FePt3Cu2 (P4/mmm)

This crystal was derived from FePt3Zn2 (P4/mmm) by replacing Zn by Cu.

Structure relaxed by r2SCAN in our DFT code. Relaxed separately: the hybrid HSE06 (our DFT code), PBEsol (our DFT code) and the hybrid HSE12s (our DFT code).

Computing times, on virtual CPUs of a shared AMD EPYC server
Method | k-points | One run
r2SCAN (our DFT code) | 11×11×4 | 95 s on 1 CPU
r2SCAN (VASP) | 11×11×4 | not given
PBEsol (our DFT code) | 11×11×4 | 56 s on 1 CPU
r2SCAN (our DFT code, second run) | 11×11×4 | 67 s on 1 CPU
HSE06 (our DFT code) | 9×9×3 | 60 s on 6 CPUs
HSE12s (our DFT code) | 9×9×3 | 2 min on 6 CPUs
PBEsol+DMFT (w2dynamics) | 16×16×6 | not given
One run is the wall time to compute the 6-atom cell from scratch, at fixed geometry with those k-points, plus any analysis of its bands, orbitals and charges, which differs between methods. DMFT's k-points and times are for primitive cells, which can have fewer atoms, and one run covers its bands and all the iterations of its loop.

A machine-learned potential finds that this structure, once disturbed, distorts and gains at least 40 meV per atom. HSE06 tends to make a metal's bands too wide and its moments too large, so a GGA is often nearer to measurement. HSE12s tends to make a metal's bands too wide and its moments too large, so a GGA is often nearer to measurement. HSE12s is a refit of the screened hybrid HSE06, with more exact exchange of half the range. The density of states is a broadened average over interpolated bands, and can be 20% or more from the value at the Fermi level itself. Bulk FePt3Cu2 was computed with parallel spins. At its relaxed geometry under PBEsol, the lower of two antiparallel starts ends about 25 meV per magnetic atom higher, and no other order was tried.

The crystal is tetragonal (P4/mmm). Its primitive cell in extended XYZ format, in Å:
6
Lattice="3.081 0 0 0 3.081 0 0 0 8.6132" pbc="T T T"
Fe 0 0 0
Cu 0 0 2.893
Cu 0 0 5.721
Pt 1.541 1.541 4.307
Pt 1.541 1.541 1.435
Pt 1.541 1.541 7.178

Property | r2SCAN | HSE06 | PBEsol | HSE12s
Formation energy (eV/atom) | −0.231 | −0.348 | −0.128 | n/a
Spin moment per atom (μB) | 0.69 | 0.72 | 0.66 | 0.73
Volume per atom (Å³) | 13.63 | 13.76 | 13.36 | 13.79
Density of states at E_F (states/eV per atom) | 0.42 | 0.15 | 0.54 | 0.16
Highest phonon at Γ (cm⁻¹) | n/a | 229 | 218 | n/a

It has no band gap in r2SCAN, and the states at the Fermi level are mainly Pt d and Fe d. It has none in HSE06 or HSE12s either. The machine-learned potential MACE-MPA-0 has no result, as it relaxes the parent to another structure. Dynamical mean-field theory (PBEsol+DMFT in w2dynamics; U = 6.6 eV and J = 0.82 eV on Fe d) describes the paramagnet at 600 K. Such results depend on U and J. The paramagnet is a bad metal, in which d electrons of Fe scatter too strongly to form quasiparticles, so it has no mass enhancement. It has unscreened d moments of up to 2.9 μB.

At 0 K, PBEsol finds it unstable against strain.